Tetragonal Er2Fe2Sn from first principles

The starting structure is that of Ce2Pd2Cd (P4/mbm), with Ce replaced by Er, Pd replaced by Fe, and Cd replaced by Sn.

Method
VASP relaxed the atoms and the lattice in PBE, with PBE PAW potentials (Fe_pv, Sn_d, Er_3), a 520 eV cutoff, Gaussian smearing of 0.1 eV and 4×4×7 k-points along the computed cell's own vectors. The spins are collinear and spin–orbit coupling is left out, so no moment has an orbital part. An atom's moment is the part within a sphere round it, so the atoms' moments needn't add up to the cell's. In a test, such moments on V to Ni lay typically 0.2 to 0.4 μB from measured ordered moments. In a test, a search of spin orders like the one below ended with antiparallel spins for three in four known antiferromagnets, and with parallel ones for seven in eight ferromagnets.

Computing times, on virtual CPUs of a shared Intel Xeon server
Method | k-points | Work | Runs | Total CPU time
PBE (VASP) | 4×4×7 | 1 cell of 10 atoms, relaxed | 8 | 4.6 h
A total includes any relaxation, mostly from another method's geometry, and further runs for band edges, spin states, other properties or references, whose cells and meshes can differ.

The 4f electrons of Er are frozen in the core, as in Er³⁺, so no computed moment includes theirs. By Hund's rules the free ion has 9 μB, from spin and orbit together, and a crystal's field can lower that. The PBE formation energy is against the pure elements, each relaxed by the same method, and has no fitted corrections. In a test on known compounds, such values lay typically 0.05 eV per atom from measured enthalpies, and over 0.18 in one case of ten. It doesn't show whether the crystal is stable against other compounds.

Structure
The crystal is tetragonal, P4/mbm (No. 127), with a = 7.019 Å, c = 4.102 Å. These and the sites are of the conventional cell, and the computed one has 10 atoms.

Element | Site | Position | Spin moment in PBE, without the 4f electrons of Er (μB)
Fe | 4g | 0.1117, 0.3883, 0 | 2.00
Sn | 2a | 0, 0, 0 | −0.03
Er | 4h | 0.3220, 0.1780, 1/2 | −0.27

Results
Property | Method and value
Net spin moment of the 10-atom cell, without the 4f electrons of Er | PBE gives 6.87 μB
Formation energy | PBE gives −0.245 eV/atom
Volume | PBE gives 20.21 Å³ per atom

In PBE the state given has parallel spins, and no gap or one of under 0.1 eV. Its spins started with sizes of 3 μB on Fe. The crystal was first relaxed from a start with parallel spins, and two other patterns of signs were then tried at that geometry. The first state is the one given. The nearest other had antiparallel spins that cancel, and lay 24 meV per atom of Fe above it. An order that wasn't tried may lie lower. The relaxation kept the symmetry of the atoms and their starting spins. Any distortions of under 0.02 Å were then averaged out.